Tetragonal In6VGe2O9 from first principles

The starting structure is that of In6PtGe2O9 (Fm-3m), with Pt replaced by V.

Method
VASP relaxed the atoms and the lattice in PBE+U, with PBE PAW potentials (O, V_pv, Ge_d, In_d), a 520 eV cutoff, Gaussian smearing of 0.05 eV, U = 3.25 eV on V d and 4×4×4 k-points along the computed cell's own vectors. r2SCAN was run once at that geometry, with no U, from the same starting spins. The spins are collinear and spin–orbit coupling is left out, so no moment has an orbital part. An atom's moment is the part within a sphere round it, so the atoms' moments needn't add up to the cell's. In a test, such moments on V to Ni lay typically 0.2 to 0.4 μB from measured ordered moments.

Computing times, on virtual CPUs of a shared Intel Xeon server
Method | k-points | Work | Runs | Total CPU time
PBE+U (VASP) | 4×4×4 | 1 cell of 18 atoms, relaxed | 10 | 9.4 h
r2SCAN (VASP) | 4×4×4 | 1 cell of 18 atoms, fixed geometry | 1 | 2 h
A total includes any relaxation, mostly from another method's geometry, and further runs for band edges, spin states, other properties or references, whose cells and meshes can differ.

The relaxed crystal lies within 0.1 Å of the higher symmetry Fm-3m. In a test of crystals so near a higher symmetry, about one in twenty had stopped over 1 meV per atom short of its minimum. In a metal, r2SCAN tends to overstate moments. The PBE+U formation energy is against the pure elements, each relaxed by the same method but with no U on V. It includes the fitted corrections of Wang et al. (2021) that the Materials Project uses: −0.687 eV for each O and −1.700 eV for each V. In a test on known compounds, such values lay typically 0.05 eV per atom from measured enthalpies, and over 0.18 in one case of ten. It doesn't show whether the crystal is stable against other compounds.

Structure
The crystal is tetragonal (I4/mmm). Its 18-atom cell in fractional coordinates:
a, b, c = 7.385, 7.385, 7.397 Å; α, β, γ = 59.95°, 59.95°, 60.1°
O 0.498 0.5003 0.4998
O 0.6486 0.0479 0.6507
O 0.3471 0.3494 0.3493
O 0.9504 0.3497 0.3489
O 0.3471 0.3494 0.9522
O 0.3475 0.9526 0.3489
O 0.649 0.6512 0.0475
O 0.649 0.6512 0.6504
O 0.0457 0.6508 0.6507
V 0.998 0.0003 0.9998
Ge 0.248 0.2503 0.2498
Ge 0.748 0.7503 0.7498
In 0.2658 0.268 0.7321
In 0.7296 0.2687 0.7314
In 0.2664 0.7319 0.2682
In 0.7303 0.7326 0.2676
In 0.2664 0.7319 0.7314
In 0.7296 0.2687 0.2682

Spin moments in μB, in the same order of atoms:
PBE+U: −0.02 0.01 0.01 0.01 0.01 0.01 0.01 0.01 0.01 2.59 0.00 0.00 0.03 −0.03 −0.03 0.02 −0.03 −0.03
r2SCAN: −0.02 0.01 0.01 0.01 0.01 0.01 0.01 0.01 0.01 2.41 0.00 0.00 0.04 −0.03 −0.03 0.04 −0.03 −0.03

Results
Property | Method and value
Net spin moment of the 18-atom cell | PBE+U gives 3.00 μB, r2SCAN gives 3.00 μB
Formation energy | PBE+U gives −1.501 eV/atom
Volume | PBE+U gives 15.85 Å³ per atom

In PBE+U the state given has parallel spins, and no gap or one of under 0.1 eV. Its spins started with sizes of 3 μB on V. The crystal was relaxed from a start with parallel spins. No other order was tried, so the true one is left open. While the symmetry was kept, the lowest of these states had partly filled d levels and no gap. So it was relaxed again with no symmetry, which lets the d orbitals fill otherwise. That lowered it by 54 meV per atom, and gave the structure and values here. The orders weren't compared again. Any distortions of under 0.02 Å were then averaged out. The crystal started in the space group Fm-3m and ended in I4/mmm. That change may belong to this one state at 0 K, and need not be seen in a sample.